Computed properties of La3Pd (Cmcm)

The starting structure is a calculated one from the Alexandria database (agm002351161).

r2SCAN: meta-GGA DFT (our DFT code), gave the structure
HSE06: hybrid DFT (our DFT code), at the r2SCAN geometry
PBEsol: plane-wave DFT (our DFT code), relaxed for itself
PET-OMat-S: machine-learned potential, relaxed for itself

Computing times, on virtual CPUs of a shared AMD EPYC server
Method | k-points | One run
r2SCAN (our DFT code) | 10×10×4 | 85 s on 2 CPUs
r2SCAN (VASP) | 10×10×4 | not given
PBEsol (our DFT code) | 10×10×4 | 94 s on 1 CPU
OFR2 (VASP) | 10×10×4 | not given
r2SCAN+SOC (our DFT code) | 10×10×4 | 95 s on 6 CPUs
HSE06 (our DFT code) | 10×10×4 | 41 s on 16 CPUs
HSE12 (our DFT code) | 10×10×4 | 48 s on 16 CPUs
PET-OMat-S | n/a | under 1 s on 1 CPU
One run is the wall time to compute the 8-atom cell from scratch, at fixed geometry with those k-points, plus any analysis of its bands, orbitals and charges, which differs between methods.

HSE06 tends to make a metal's bands too wide and its moments too large, so a GGA is often nearer to measurement. The density of states is a broadened average over interpolated bands, and can be 20% or more from the value at the Fermi level itself.

The crystal is orthorhombic (Cmcm). Its primitive cell in POSCAR format:
La3Pd
1.0
1.9802 -6.2082 0
1.9802 6.2082 0
0 0 10.237
Pd La
2 6
Direct
0.2242 0.7758 0.25
0.7758 0.2242 0.75
0.9217 0.0783 0.25
0.0783 0.9217 0.75
0.6372 0.3628 0.0588
0.3628 0.6372 0.9412
0.3628 0.6372 0.5588
0.6372 0.3628 0.4412

Property | r2SCAN | HSE06 | PBEsol | PET-OMat-S
Formation energy (eV/atom) | −0.424 | n/a | −0.390 | −0.416
Volume per atom (Å³) | 31.46 | n/a | 29.28 | 31.65
Bulk modulus (GPa) | n/a | n/a | 36 | 31
Density of states within 0.4 eV of E_F (states/eV per atom) | 1.27 | 1.08 | 1.27 | n/a
Shear modulus (GPa) | n/a | n/a | 16 | 15
Debye temperature from elasticity (K) | n/a | n/a | 158 | 155

It has no band gap in r2SCAN, and the states at the Fermi level are mainly La d. It has none in HSE06 or HSE12 either.

At 0 K, PBEsol finds no imaginary vibration at the zone centre.